Relaxed structures: Sr3Ti2O7

In Sr3Ti2O7, one Ti atom in 8 was replaced by Zr, Sb or Bi. All runs used one cell of 48 atoms, in which the atoms and the lattice relaxed.

Zr substituting for Ti in Sr3Ti2O7 (I4/mmm), 1 in 8, relaxed in r2SCAN:
48
Lattice="-0.0002 7.8679 0 7.8679 -0.0002 0 -1.9671 1.9671 -10.2094" pbc="T T T"
Sr -1.94 1.993 -10.18
Sr 1.94 1.994 -10.183
O 3.938 3.951 -10.191
Sr -1.941 5.874 -10.18
Sr 1.941 5.874 -10.18
O -0.017 7.864 -10.191
O 3.951 7.85 -10.13
O 0 1.973 -8.26
O 1.961 3.934 -8.26
O 3.934 1.97 -8.245
Ti 0.001 3.932 -8.187
Ti 3.93 3.932 -8.223
O 5.907 3.931 -8.241
O 0.003 5.895 -8.241
O 3.93 5.898 -8.207
Ti 0.002 7.872 -8.223
O 1.964 7.868 -8.245
Ti 3.932 7.869 -8.196
O 5.903 7.871 -8.207
Sr 1.976 1.958 -6.463
Sr 5.892 1.96 -6.452
Sr 1.974 5.91 -6.452
Sr 5.896 5.906 -6.476
O 0.018 3.916 -6.268
O 3.915 3.908 -6.268
O 0.026 7.887 -6.268
O 3.905 7.896 -6.243
O 5.892 5.91 -4.072
O 1.963 1.971 -3.958
O 5.904 1.958 -3.959
O 1.975 5.897 -3.959
Sr 0.04 3.894 -3.782
Sr 3.896 3.897 -3.79
Sr 0.036 7.906 -3.79
Sr 3.898 7.903 -3.781
O 0.006 1.968 -1.967
Ti 1.969 1.965 -1.969
O 3.926 1.968 -1.965
Ti 5.905 1.967 -2.005
O 1.966 3.928 -1.967
O 5.901 3.865 -1.977
O 0.068 5.901 -1.977
Ti 1.966 5.897 -2.005
Zr 5.901 5.901 -2.008
O 1.966 7.876 -1.965
O 3.865 5.902 -1.948
O 5.9 7.937 -1.948
O 1.963 1.971 -0.005

Zr substituting for Ti in Sr3Ti2O7 (I4/mmm), 1 in 8, relaxed in PBEsol:
48
Lattice="-0.0002 7.8353 -0.0001 7.8353 -0.0002 0.0001 -1.959 1.959 -10.142" pbc="T T T"
Sr -1.933 1.985 -10.113
Sr 1.932 1.985 -10.116
O 3.927 3.929 -10.126
Sr -1.933 5.85 -10.113
Sr 1.933 5.85 -10.113
O -0.012 7.826 -10.126
O 3.931 7.821 -10.064
O 0 1.964 -8.21
O 3.918 1.961 -8.184
O 1.953 3.917 -8.21
Ti 3.914 3.916 -8.164
O 5.882 3.915 -8.179
O 0.003 5.871 -8.179
O 3.914 5.873 -8.151
Ti 0.001 7.838 -8.164
O 1.957 7.835 -8.184
O 5.88 7.838 -8.151
Ti 0.002 3.915 -8.13
Ti 3.914 7.838 -8.135
Sr 1.966 1.952 -6.422
Sr 5.869 1.951 -6.411
Sr 1.966 5.883 -6.411
Sr 5.871 5.882 -6.438
O 0.025 3.893 -6.214
O 3.891 3.893 -6.215
O 0.025 7.862 -6.215
O 3.892 7.861 -6.189
O 5.876 5.877 -4.057
O 1.958 1.959 -3.942
O 5.875 1.956 -3.944
O 1.962 5.878 -3.944
Sr 0.038 3.879 -3.756
Sr 3.88 3.879 -3.764
Sr 0.038 7.872 -3.764
Sr 3.88 7.873 -3.753
O 0.005 1.96 -1.961
Ti 1.961 1.957 -1.962
O 3.909 1.96 -1.95
Ti 5.88 1.96 -1.997
O 1.957 3.912 -1.961
O 5.875 3.85 -1.958
O 0.067 5.878 -1.959
Ti 1.958 5.872 -1.997
Zr 5.876 5.876 -2
O 1.957 7.844 -1.95
O 3.849 5.879 -1.942
O 5.874 7.903 -1.942
O 1.948 1.969 -0.002

Zr substituting for Ti in Sr3Ti2O7 (I4/mmm), 1 in 8, relaxed in r2SCAN+D3(BJ)-ATM:
48
Lattice="-0.0003 7.8491 0.0002 7.8491 -0.0003 -0.0002 -1.9621 1.9621 -10.1829" pbc="T T T"
Sr -1.936 1.987 -10.154
Sr 1.935 1.989 -10.158
O 3.923 3.954 -10.166
Sr -1.937 5.861 -10.154
Sr 1.937 5.861 -10.154
O -0.03 7.85 -10.165
O 3.959 7.814 -10.104
O 0.001 1.968 -8.233
O 3.924 1.964 -8.235
Ti 0.002 3.922 -8.166
O 1.957 3.924 -8.233
Ti 3.921 3.925 -8.201
O 5.893 3.921 -8.225
O 0.003 5.881 -8.225
O 3.921 5.882 -8.175
O 1.96 7.849 -8.235
Ti -0.001 7.853 -8.201
Ti 3.921 7.852 -8.174
O 5.891 7.852 -8.175
Sr 5.883 5.89 -6.459
Sr 1.972 1.952 -6.445
Sr 5.876 1.957 -6.433
Sr 1.967 5.898 -6.433
O 0.013 3.912 -6.247
O 3.911 3.888 -6.248
O 0.036 7.862 -6.247
O 3.888 7.885 -6.224
O 5.862 5.911 -4.065
O 5.895 1.941 -3.953
O 1.954 1.97 -3.951
O 1.983 5.878 -3.953
Sr 0.042 3.882 -3.773
Sr 3.885 3.89 -3.782
Sr 0.034 7.889 -3.782
Sr 3.892 7.881 -3.773
O 0.006 1.963 -1.956
Ti 1.965 1.959 -1.965
O 3.916 1.963 -1.963
Ti 5.891 1.962 -1.999
O 1.961 3.918 -1.956
O 5.886 3.856 -1.987
O 0.068 5.887 -1.987
Ti 1.962 5.883 -1.999
Zr 5.887 5.886 -2.004
O 1.961 7.857 -1.963
O 3.856 5.888 -1.926
O 5.885 7.918 -1.926
O 1.963 1.961 -0.003

Sb substituting for Ti in Sr3Ti2O7 (I4/mmm), 1 in 8, spin-polarized, relaxed in r2SCAN:
48
Lattice="0 7.8445 0.0002 7.8445 0 -0.0002 -1.9609 1.9609 -10.1805" pbc="T T T"
Sr -1.931 1.99 -10.118
Sr 1.931 1.991 -10.121
Sr -1.932 5.855 -10.119
Sr 1.932 5.854 -10.118
O -0.001 1.963 -8.225
O 3.923 1.957 -8.248
Ti 0 3.922 -8.159
O 1.959 3.923 -8.225
Ti 3.922 3.923 -8.182
O 5.886 3.924 -8.224
O -0.002 5.881 -8.224
O 3.924 5.887 -8.21
Ti 0 7.845 -8.182
O 1.965 7.844 -8.248
O 5.88 7.843 -8.21
Ti 3.922 7.844 -8.139
Sr 1.959 1.963 -6.46
Sr 5.886 1.967 -6.44
Sr 1.955 5.881 -6.439
Sr 5.89 5.877 -6.447
O 0 3.922 -6.223
O 3.923 3.904 -6.236
O 0.018 7.844 -6.236
O 3.905 7.862 -6.236
O 1.959 1.963 -3.963
O 5.862 5.905 -3.969
O 5.887 1.942 -3.945
O 1.98 5.88 -3.945
Sr 0.057 3.866 -3.766
Sr 3.866 3.872 -3.774
Sr 0.05 7.901 -3.774
Sr 3.871 7.895 -3.764
O -0.004 1.961 -1.959
O 3.927 1.961 -1.964
Ti 5.883 1.962 -1.977
O 1.961 3.927 -1.959
O 5.883 3.924 -2.008
O -0.002 5.883 -2.007
Ti 1.96 5.883 -1.977
O 3.925 5.884 -1.958
Sb 5.884 5.883 -1.991
O 1.962 7.84 -1.964
O 5.883 7.842 -1.958
Ti 1.961 1.961 -1.945
O 1.963 1.959 -0.008
O 5.882 1.982 -0.021
O 1.94 5.885 -0.021
O 5.91 5.857 -0.041

Sb substituting for Ti in Sr3Ti2O7 (I4/mmm), 1 in 8, spin-polarized, relaxed in PBEsol:
48
Lattice="-0.0065 7.8172 0.0006 7.8172 -0.0065 -0.0006 -1.9552 1.9552 -10.1089" pbc="T T T"
Sr 1.91 1.996 -10.052
Sr -1.922 1.985 -10.047
Sr -1.918 5.823 -10.047
Sr 1.92 5.827 -10.047
O 3.908 1.946 -8.258
O 1.953 7.815 -8.257
O 5.862 3.906 -8.186
O -0.007 5.86 -8.186
O -0.003 1.956 -8.135
Ti -0.001 3.907 -8.097
O 1.949 3.908 -8.135
Ti 3.904 3.909 -8.126
O 3.904 5.863 -8.083
Ti -0.01 7.818 -8.126
Ti 3.902 7.814 -8.083
O 5.853 7.812 -8.083
Sr 1.961 1.945 -6.417
Sr 5.85 1.964 -6.393
Sr 5.876 5.84 -6.401
Sr 1.934 5.873 -6.393
O 3.937 3.825 -6.185
O -0.033 3.938 -6.162
O 0.073 7.786 -6.184
O 3.825 7.891 -6.192
O 5.747 5.969 -3.959
O 5.899 1.849 -3.928
O 1.925 1.981 -3.946
O 2.05 5.824 -3.927
Sr 0.076 3.829 -3.737
Sr 3.826 3.868 -3.75
Sr 0.031 7.896 -3.749
Sr 3.855 7.861 -3.741
O 5.857 3.898 -2.103
O 0.001 5.865 -2.102
O 3.911 1.951 -1.977
Ti 5.859 1.953 -1.971
Ti 1.946 5.863 -1.97
Sb 5.858 5.858 -1.983
O 1.948 7.811 -1.976
Ti 1.956 1.95 -1.935
O -0.005 1.956 -1.919
O 1.949 3.91 -1.919
O 3.899 5.858 -1.843
O 5.858 7.817 -1.843
O 1.984 1.922 0.001
O 5.83 2.054 -0.016
O 5.989 5.727 -0.035
O 1.845 5.893 -0.016

Sb substituting for Ti in Sr3Ti2O7 (I4/mmm), 1 in 8, spin-polarized, relaxed in r2SCAN+D3(BJ)-ATM:
48
Lattice="-0.0003 7.8258 0.0001 7.8258 -0.0003 -0.0001 -1.9564 1.9564 -10.1544" pbc="T T T"
Sr -1.927 1.986 -10.093
Sr 1.926 1.986 -10.096
Sr -1.927 5.84 -10.094
Sr 1.927 5.84 -10.093
O -0.002 1.958 -8.206
O 3.914 1.953 -8.223
O 1.954 3.914 -8.206
Ti 3.913 3.913 -8.162
O 5.872 3.915 -8.201
O -0.002 5.867 -8.201
O 3.914 5.873 -8.196
Ti -0.001 7.826 -8.162
O 1.96 7.825 -8.223
O 5.866 7.824 -8.196
Ti 0 3.913 -8.139
Ti 3.913 7.825 -8.119
Sr 1.953 1.96 -6.441
Sr 5.873 1.961 -6.421
Sr 1.951 5.866 -6.421
Sr 5.875 5.864 -6.428
O 0.003 3.91 -6.203
O 3.911 3.9 -6.216
O 0.012 7.828 -6.216
O 3.901 7.838 -6.217
O 1.957 1.956 -3.956
O 5.854 5.884 -3.961
O 5.87 1.943 -3.938
O 1.97 5.869 -3.938
Sr 0.055 3.858 -3.758
Sr 3.859 3.862 -3.766
Sr 0.05 7.88 -3.766
Sr 3.861 7.877 -3.757
O -0.004 1.956 -1.956
O 3.918 1.956 -1.956
Ti 5.869 1.956 -1.973
O 1.956 3.917 -1.956
O 5.869 3.914 -1.993
O -0.002 5.87 -1.993
Ti 1.956 5.87 -1.973
O 3.915 5.87 -1.96
Sb 5.869 5.869 -1.985
O 1.957 7.821 -1.956
O 5.868 7.824 -1.96
Ti 1.956 1.957 -1.941
O 1.956 1.957 -0.007
O 5.87 1.97 -0.02
O 1.942 5.868 -0.02
O 5.887 5.852 -0.039

Bi substituting for Ti in Sr3Ti2O7 (I4/mmm), 1 in 8, spin-polarized, relaxed in r2SCAN:
48
Lattice="-0.0022 7.883 -0.0011 7.8767 -0.0022 -0.0028 -1.9658 1.973 -10.3248" pbc="T T T"
Sr -1.907 1.99 -10.262
Sr 1.937 1.974 -10.259
O 3.931 3.991 -10.289
Sr -1.932 5.851 -10.269
Sr 1.963 5.862 -10.262
O -0.051 7.904 -10.289
O 3.986 7.877 -10.209
O -0.026 1.999 -8.357
O 1.953 3.928 -8.357
O 1.96 7.917 -8.359
O 3.961 1.991 -8.342
Ti 0.022 3.917 -8.276
Ti 3.954 3.906 -8.338
O 5.912 3.969 -8.342
O 0.025 5.918 -8.335
O 3.909 5.928 -8.276
Ti 0.024 7.862 -8.333
Ti 3.959 7.856 -8.28
O 5.906 7.875 -8.262
Sr 1.996 1.955 -6.561
Sr 5.916 5.897 -6.595
Sr 5.906 1.949 -6.539
Sr 1.989 5.911 -6.537
O 0.014 3.933 -6.366
O 3.908 3.915 -6.367
O 0.054 7.925 -6.368
O 3.876 7.953 -6.339
O 5.84 5.934 -4.231
O 1.947 1.999 -4.008
O 5.909 1.955 -3.997
O 1.987 5.915 -3.995
Sr 0.053 3.823 -3.881
Sr 3.88 3.914 -3.888
Sr 0.132 7.941 -3.9
Sr 3.905 7.953 -3.878
Bi 5.913 5.933 -2.055
O -0.024 1.692 -1.983
Ti 2.041 1.93 -1.964
Ti 5.971 1.96 -2.035
O 3.892 2.295 -1.993
O 6.253 3.833 -1.982
O 1.641 3.973 -1.983
Ti 1.949 5.843 -2.031
O 0.126 6.356 -1.988
O 2.25 7.941 -1.988
O 3.806 5.572 -1.904
O 5.476 8.031 -1.915
O 1.954 1.999 -0.017

Bi substituting for Ti in Sr3Ti2O7 (I4/mmm), 1 in 8, spin-polarized, relaxed in PBEsol (doubtful):
48
Lattice="-0.0152 7.8563 0.0136 7.8686 -0.0152 0.0135 -1.9884 1.9503 -10.2219" pbc="T T T"
Sr 1.941 2.019 -10.175
O 3.958 3.773 -10.174
Sr 1.947 5.87 -10.161
O 0.109 7.76 -10.187
Sr -1.905 2.047 -10.144
Sr -1.892 5.855 -10.145
O 3.624 7.933 -10.068
O -0.041 1.958 -8.335
O 1.925 3.893 -8.33
O 3.884 5.857 -8.288
O 5.851 7.813 -8.33
Ti 0.018 3.933 -8.178
Ti 3.946 3.932 -8.239
O 5.881 3.922 -8.168
O -0.006 5.87 -8.174
Ti 0.037 7.868 -8.218
Ti 3.949 7.877 -8.18
O 3.943 1.938 -8.124
O 1.908 7.855 -8.063
Sr 5.92 1.927 -6.455
Sr 1.963 1.985 -6.484
Sr 1.997 5.861 -6.455
Sr 5.87 5.925 -6.501
O 0.067 3.8 -6.291
O 3.783 3.951 -6.281
O -0.165 7.941 -6.278
O 3.958 7.751 -6.234
O 6.101 5.748 -4.163
O 2.002 1.928 -3.971
O 1.824 5.979 -3.953
O 5.828 2.092 -3.948
Sr 3.858 3.803 -3.851
Sr -0.002 3.829 -3.836
Sr 0.077 7.831 -3.83
Sr 3.793 7.896 -3.808
O 3.794 5.555 -2.136
O -0.026 1.683 -2.036
Ti 5.952 1.943 -2.01
O 1.649 3.937 -2.005
Ti 1.941 5.831 -1.987
Bi 5.898 5.883 -2.005
O 5.47 7.981 -2.044
Ti 2.006 1.932 -1.945
O 3.882 2.252 -1.892
O 2.206 7.895 -1.889
O 6.239 3.793 -1.758
O 0.115 6.279 -1.759
O 1.868 2.034 -0.005

Bi substituting for Ti in Sr3Ti2O7 (I4/mmm), 1 in 8, spin-polarized, relaxed in r2SCAN+D3(BJ)-ATM:
48
Lattice="-0.0013 7.8566 -0.0006 7.8514 -0.0014 -0.0035 -1.9584 1.9656 -10.307" pbc="T T T"
O 3.925 3.975 -10.274
Sr -1.929 5.839 -10.25
O -0.04 7.874 -10.271
Sr -1.909 1.988 -10.242
Sr 1.926 1.973 -10.242
Sr 1.952 5.848 -10.244
O 3.978 7.841 -10.193
O -0.023 1.987 -8.342
O 3.953 1.979 -8.33
Ti 0.015 3.911 -8.262
O 1.952 3.91 -8.343
Ti 3.933 3.904 -8.323
O 5.898 3.955 -8.328
O 0.03 5.894 -8.322
O 3.898 5.903 -8.263
Ti 0.014 7.844 -8.321
Ti 3.935 7.839 -8.268
O 5.894 7.846 -8.253
O 1.962 7.89 -8.341
Sr 5.894 5.883 -6.583
Sr 5.883 1.946 -6.526
Sr 1.985 1.953 -6.547
Sr 1.977 5.896 -6.522
O 0.019 3.918 -6.352
O 3.901 3.897 -6.353
O 0.058 7.893 -6.354
O 3.875 7.92 -6.325
O 5.835 5.913 -4.227
O 5.889 1.946 -3.994
O 1.945 1.992 -4.005
O 1.976 5.893 -3.99
Sr 0.052 3.815 -3.878
Sr 3.867 3.9 -3.884
Sr 0.124 7.914 -3.896
Sr 3.895 7.933 -3.873
Bi 5.895 5.912 -2.052
O -0.018 1.681 -1.981
Ti 2.025 1.928 -1.961
Ti 5.945 1.956 -2.03
O 3.885 2.288 -1.989
O 6.245 3.82 -1.978
O 1.636 3.954 -1.978
Ti 1.945 5.833 -2.029
O 0.126 6.334 -1.973
O 2.249 7.908 -1.986
O 3.797 5.543 -1.905
O 5.461 8.001 -1.909
O 1.951 1.987 -0.016
